Crystal record: PdCuO4 (I41md)

This crystal was built from IrCuO4 (I41md) by replacing Ir by Pd.

Method
We optimised the atoms and lattice with plane-wave r2SCAN in our DFT code, keeping the symmetry. We then ran the hybrid HSE06 (our DFT code) on the result. For comparison we relaxed it with PBEsol (our DFT code).

Computing times, on virtual CPUs of a shared AMD EPYC server
Method | k-points | One run
r2SCAN (our DFT code) | 8×8×8 | 3.6 min on 1 CPU
r2SCAN (VASP) | 8×8×8 | not given
PBEsol (our DFT code) | 8×8×8 | 2.6 min on 1 CPU
r2SCAN+rVV10 (our DFT code) | 8×8×8 | 3.1 min on 1 CPU
HSEsol (our DFT code) | 4×4×4 | 2.9 min on 2 CPUs
HSE06 (our DFT code) | 8×8×8 | 4.3 min on 16 CPUs
PBEsol+DMFT (w2dynamics) | 8×8×8 | not given
One run is the wall time to compute the 12-atom cell from scratch, at fixed geometry with those k-points, plus any analysis of its bands, orbitals and charges, which differs between methods. DMFT's k-points and times are for primitive cells, which can have fewer atoms, and one run covers its bands and all the iterations of its loop.

A machine-learned potential finds that this structure, once disturbed, distorts and gains at least 7 meV per atom. HSE06 tends to make a metal's bands too wide and its moments too large, so a GGA is often nearer to measurement. The density of states is a broadened average over interpolated bands, and can be 20% or more from the value at the Fermi level itself. The spins were started parallel, and another order may lie lower.

Structure
The crystal is tetragonal (I41md). Its primitive cell in extended XYZ format, in Å:
12
Lattice="-3.1449 3.1449 3.0566 3.1449 -3.1449 3.0566 3.1449 3.1449 -3.0566" pbc="T T T"
O 0 1.211 3.009
O 1.934 0 1.481
O 3.145 1.934 -0.048
O 4.356 0 1.481
O 3.145 -1.926 2.946
O -1.219 3.145 1.418
O 3.145 1.926 2.946
O 1.219 3.145 1.418
Cu 0 0 4.548
Cu 3.145 0 3.02
Pd 0 0 1.443
Pd 0 3.145 2.972

Stability
At 0 K, the machine-learned potential MACE-MPA-0 finds it unstable, with imaginary vibration at the zone centre (down to 55i cm⁻¹).

Properties
Method | Formation energy (eV/atom) | Spin moment per atom (μB) | Volume per atom (Å³) | Density of states within 0.4 eV of E_F (states/eV per atom)
r2SCAN | −0.322 | 0.16 | 10.08 | 0.60
HSE06 | n/a | 0.16 | n/a | 0.19
PBEsol | −0.307 | 0.15 | 10.03 | 0.76

It has no band gap in r2SCAN, and the states at the Fermi level are mainly O p. It has none in HSE06 either. In VASP, r2SCAN converged to another spin state. Dynamical mean-field theory (PBEsol+DMFT in w2dynamics; U = 9.4 eV and J = 0.98 eV on Cu d; U = 5.2 eV and J = 0.7 eV on Pd d; a static U of 8 eV on O p) describes the paramagnet at 600 K. Such results depend on U and J, and some true Mott insulators stay metals. The paramagnet is a Fermi liquid. It has a mass enhancement of 1.1 and no large unscreened d moment.